Relaxed structures: Mg3YLu2Ir2Au

In Mg3YLu2Ir2Au, every Ir atom was replaced by Co, Rh or Pd. Each began in the structure of Mg3YLu2Ir2Au, and the atoms and the lattice relaxed within its symmetry.

Mg3YLu2Co2Au (Amm2), relaxed in PBEsol (VASP):
{"group": "Amm2", "cell": {"a": 3.927, "b": 12.427, "c": 7.157}, "sites": [["Au", "2a", 0, 0, 0.9968], ["Co", "4e", 0.5, 0.1693, 0.5007], ["Lu", "4d", 0, 0.2087, 0.7913], ["Mg", "2b", 0.5, 0, 0.7439], ["Mg", "4e", 0.5, 0.1289, 0.1279], ["Y", "2a", 0, 0, 0.4195]]}

Mg3YLu2Rh2Au (Amm2), relaxed in PBEsol (VASP):
{"group": "Amm2", "cell": {"a": 3.954, "b": 12.624, "c": 7.257}, "sites": [["Au", "2a", 0, 0, 0.9969], ["Lu", "4d", 0, 0.2074, 0.7922], ["Mg", "2b", 0.5, 0, 0.7459], ["Mg", "4e", 0.5, 0.1275, 0.1269], ["Rh", "4e", 0.5, 0.1695, 0.5009], ["Y", "2a", 0, 0, 0.417]]}

Mg3YLu2Pd2Au (Amm2), relaxed in PBEsol (VASP):
{"group": "Amm2", "cell": {"a": 3.99, "b": 12.807, "c": 7.319}, "sites": [["Au", "2a", 0, 0, 0.997], ["Lu", "4d", 0, 0.2058, 0.7934], ["Mg", "2b", 0.5, 0, 0.748], ["Mg", "4e", 0.5, 0.1264, 0.1256], ["Pd", "4e", 0.5, 0.1695, 0.5015], ["Y", "2a", 0, 0, 0.414]]}

Mg3YLu2Co2Au (Amm2), held on the lattice of Mg3YLu2Ir2Au, relaxed in r2SCAN (VASP):
{"group": "Amm2", "cell": {"a": 4.004, "b": 12.644, "c": 7.259}, "sites": [["Au", "2a", 0, 0, 0.9963], ["Co", "4e", 0.5, 0.1702, 0.5006], ["Lu", "4d", 0, 0.2084, 0.7915], ["Mg", "2b", 0.5, 0, 0.7464], ["Mg", "4e", 0.5, 0.128, 0.1269], ["Y", "2a", 0, 0, 0.4193]]}

Mg3YLu2Co2Au (Amm2), held on the lattice of Mg3YLu2Ir2Au, relaxed in PBEsol (VASP):
{"group": "Amm2", "cell": {"a": 3.956, "b": 12.595, "c": 7.235}, "sites": [["Au", "2a", 0, 0, 0.9968], ["Co", "4e", 0.5, 0.1695, 0.5009], ["Lu", "4d", 0, 0.2083, 0.7915], ["Mg", "2b", 0.5, 0, 0.744], ["Mg", "4e", 0.5, 0.1291, 0.1279], ["Y", "2a", 0, 0, 0.4187]]}
